NbRuCu (I4mm)

NbRuCu was modelled from TaRuCu (I4mm) by replacing Ta by Nb.

Structure relaxed by r2SCAN in our DFT code. Relaxed separately: PBEsol (our DFT code).

Computing times, on virtual CPUs of a shared AMD EPYC server
Method | k-points | One run
r2SCAN (our DFT code) | 13×13×13 | 40 s on 1 CPU
PBEsol (our DFT code) | 13×13×13 | 29 s on 1 CPU
r2SCAN-L (VASP) | 13×13×13 | not given
r2SCAN+SOC (our DFT code) | 13×13×13 | 93 s on 1 CPU
HSE06 (our DFT code) | 11×11×11 | 41 s on 6 CPUs
RPA@r2SCAN (VASP) | n/a | not given
One run is the wall time to compute the 3-atom cell from scratch, at fixed geometry with those k-points, plus any analysis of its bands, orbitals and charges, which differs between methods. The RPA's time for a cell covers about twenty starts of its program, on the primitive cell and several k-meshes, which count as one run.

The plasma energy is the unscreened one, from the bands' slopes on the Fermi surface, which was sampled on a fine grid of its own, and not on the k-mesh. It is not the plasmon's energy, which is shifted by transitions between bands. Among metals that have been measured, Drude fits to optical data mostly come within 10% of such values for simple and noble metals. They are up to about 40% lower for transition metals and their compounds, and lower still for strongly correlated ones. The mean over directions is a root mean square. The resistivity is only the part that phonons cause in a perfect, ordered crystal, by the Boltzmann equation with harmonic phonons and no thermal expansion. In tests, half of 74 compounds measured 1.1 to 2 times r2SCAN's value, or 1.2 to 2.1 times PBEsol's, in part from their defects. A quarter measured more, carbides often several times as much, and a few about a third less than was computed. The mean over directions is the inverse of the mean conductivity, and is near a polycrystal's value.

The crystal is tetragonal (I4mm). Its primitive cell in fractional coordinates:
a, b, c = 3.246, 3.246, 4.733 Å; α, β, γ = 110.05°, 69.95°, 90°
Cu 0.6703 0.3297 0.6593
Ru 0.3387 0.6613 0.3226
Nb 0.0005 0.9995 0.9991

Property | r2SCAN | PBEsol
Formation energy (eV/atom) | −0.128 | −0.076
Volume per atom (Å³) | 14.54 | 14.29
Resistivity from phonons at 300 K (mean over directions), in μΩ cm | 61.0 | 69.2
Drude plasma energy (mean over directions), in eV | 2.87 | 3.11

It has no band gap in r2SCAN, and the states at the Fermi level are mainly Nb d and Ru d. It has none in HSE06 either.

At 0 K, r2SCAN finds no imaginary vibration in a supercell of 192 atoms. The RPA's numerical error is about 5 meV per atom in a crystal with a clear gap and 15 in one without, or at times three times that, so it doesn't resolve smaller differences. In RPA@r2SCAN (VASP), at the r2SCAN geometry, this crystal's formation energy from the elements is −0.109 eV/atom.